Trigonal Zr3TiBi2P2 from first principles

Zr3TiBi2P2 was derived from Hf3TiBi2P2 (P3m1) by replacing Hf by Zr.

r2SCAN: meta-GGA DFT (our DFT code), gave the structure
HSE06: hybrid DFT (our DFT code), relaxed for itself
PBEsol: plane-wave DFT (our DFT code), relaxed for itself

Computing times, on virtual CPUs of a shared AMD EPYC server
Method | k-points | One run
r2SCAN (our DFT code) | 11×11×3 | 67 s on 1 CPU
PBEsol (our DFT code) | 11×11×3 | 43 s on 1 CPU
LAK (VASP) | 11×11×3 | not given
HSE06 (our DFT code) | 9×9×3 | 98 s on 6 CPUs
RPA@r2SCAN (VASP) | n/a | not given
One run is the wall time to compute the 8-atom cell from scratch, at fixed geometry with those k-points, plus any analysis of its bands, orbitals and charges, which differs between methods. The RPA's time for a cell covers about twenty starts of its program, on the primitive cell and several k-meshes, which count as one run.

The formation energy's elemental references include orthorhombic P. HSE06 tends to make a metal's bands too wide and its moments too large, so a GGA is often nearer to measurement. The density of states is a broadened average over interpolated bands, and can be 20% or more from the value at the Fermi level itself.

The crystal is trigonal (P3m1). Its primitive cell in POSCAR format:
Zr3TiBi2P2
1.0
3.8227 0 0
-1.9113 3.3105 0
0 0 13.3963
P Ti Zr Bi
2 1 3 2
Direct
0.6667 0.3333 0.4111
0.6667 0.3333 0.8972
0.3333 0.6667 0.811
0 0 0.0003
0 0 0.3095
0.3333 0.6667 0.5126
0 0 0.6691
0.3333 0.6667 0.155

At 0 K, r2SCAN finds no imaginary vibration at the zone centre. The RPA's numerical error is about 5 meV per atom in a crystal with a clear gap and 15 in one without, or at times three times that, so it doesn't resolve smaller differences. In RPA@r2SCAN (VASP), at the r2SCAN geometry, this crystal's formation energy from the elements is −1.023 eV/atom.

Property | Method and value
Formation energy (eV/atom) | r2SCAN gives −1.054, HSE06 gives −1.072, PBEsol gives −1.015
Volume per atom (Å³) | r2SCAN gives 21.19, HSE06 gives 20.80, PBEsol gives 20.54
Bulk modulus (GPa) | PBEsol gives 116
Density of states at E_F (states/eV per atom) | r2SCAN gives 0.31, HSE06 gives 0.22, PBEsol gives 0.33
Shear modulus (GPa) | PBEsol gives 66
Debye temperature from elasticity (K) | PBEsol gives 344

It has no band gap in r2SCAN, and the states at the Fermi level are mainly Zr d and Ti d. It has none in HSE06 either. The machine-learned potential SevenNet-l3i5 disagrees on the shear modulus, giving 41 GPa.